Crystal record: TlGaSSe (P-3m1)

This crystal was built from InGaSSe (P-3m1; itself made from InSe by substitution) by replacing In by Tl.

How was it computed?
We optimised the atoms and lattice with plane-wave PBE+D3(BJ) in VASP, keeping the symmetry.

Computing times, on virtual CPUs of a shared server
Method | k-points | One run
PBE+D3(BJ) (VASP) | 12×12×3 | 3.8 min on 2 CPUs
One run is the wall time to compute the 8-atom cell from scratch, at fixed geometry with those k-points, plus any analysis of its bands, orbitals and charges, which differs between methods.

The formation energy's elemental references include the S8 molecule.

Where are the atoms?
{"space_group": "P-3m1 (No. 164)", "abc_angstrom": [3.844, 3.844, 16.072], "angles": [90, 90, 120], "sites": [["S", "2d", 0.3333, 0.6667, 0.4069], ["Ga", "2d", 0.6667, 0.3333, 0.3469], ["Se", "2d", 0.3333, 0.6667, 0.0895], ["Tl", "2d", 0.6667, 0.3333, 0.1829]]}

What does the calculation predict?
Property | PBE+D3(BJ)
Formation energy (eV/atom) | −0.341
Volume per atom (Å³) | 25.71

It has no band gap in PBE+D3(BJ).